Relaxed structures: Ti3Co2Cu

In Ti3Co2Cu, a fraction x of the Cu atoms was replaced by Ag. Every composition used one cell of 12 atoms with 2 of these sites, and the atoms and the lattice relaxed.

Ti3Co2Cu (P4/mmm), spin-polarized, relaxed in optPBE-vdW (VASP) (doubtful):
{"group": "P4/mmm", "cell": {"a": 2.981, "c": 9.243}, "sites": [["Co", "2h", 0.5, 0.5, 0.1603], ["Cu", "1d", 0.5, 0.5, 0.5], ["Ti", "1a", 0, 0, 0], ["Ti", "2g", 0, 0, 0.3225]]}

Ti6Co4CuAg (I4/mmm), spin-polarized, relaxed in PBEsol (our DFT code):
{"group": "I4/mmm", "cell": {"a": 4.066, "c": 19.708}, "sites": [["Ag", "2b", 0, 0, 0.5], ["Co", "4e", 0, 0, 0.1753], ["Co", "4e", 0, 0, 0.3246], ["Cu", "2a", 0, 0, 0], ["Ti", "4d", 0, 0.5, 0.25], ["Ti", "8g", 0, 0.5, 0.0961]]}

Ti6Co4CuAg (I4/mmm), spin-polarized, relaxed in optPBE-vdW (VASP):
{"group": "I4/mmm", "cell": {"a": 4.126, "c": 20.06}, "sites": [["Ag", "2b", 0, 0, 0.5], ["Co", "4e", 0, 0, 0.1756], ["Co", "4e", 0, 0, 0.3243], ["Cu", "2a", 0, 0, 0], ["Ti", "4d", 0, 0.5, 0.25], ["Ti", "8g", 0, 0.5, 0.0966]]}

Ti3Co2Ag (P4/mmm), spin-polarized, relaxed in r2SCAN (our DFT code):
{"group": "P4/mmm", "cell": {"a": 2.934, "c": 10.194}, "sites": [["Ag", "1d", 0.5, 0.5, 0.5], ["Co", "2h", 0.5, 0.5, 0.1459], ["Ti", "1a", 0, 0, 0], ["Ti", "2g", 0, 0, 0.2985]]}

Ti3Co2Ag (P4/mmm), spin-polarized, relaxed in PBEsol (our DFT code):
{"group": "P4/mmm", "cell": {"a": 2.852, "c": 10.317}, "sites": [["Ag", "1d", 0.5, 0.5, 0.5], ["Co", "2h", 0.5, 0.5, 0.1435], ["Ti", "1a", 0, 0, 0], ["Ti", "2g", 0, 0, 0.2977]]}

Ti3Co2Ag (P4/mmm), spin-polarized, relaxed in optPBE-vdW (VASP):
{"group": "P4/mmm", "cell": {"a": 2.903, "c": 10.453}, "sites": [["Ag", "1d", 0.5, 0.5, 0.5], ["Co", "2h", 0.5, 0.5, 0.1432], ["Ti", "1a", 0, 0, 0], ["Ti", "2g", 0, 0, 0.2965]]}
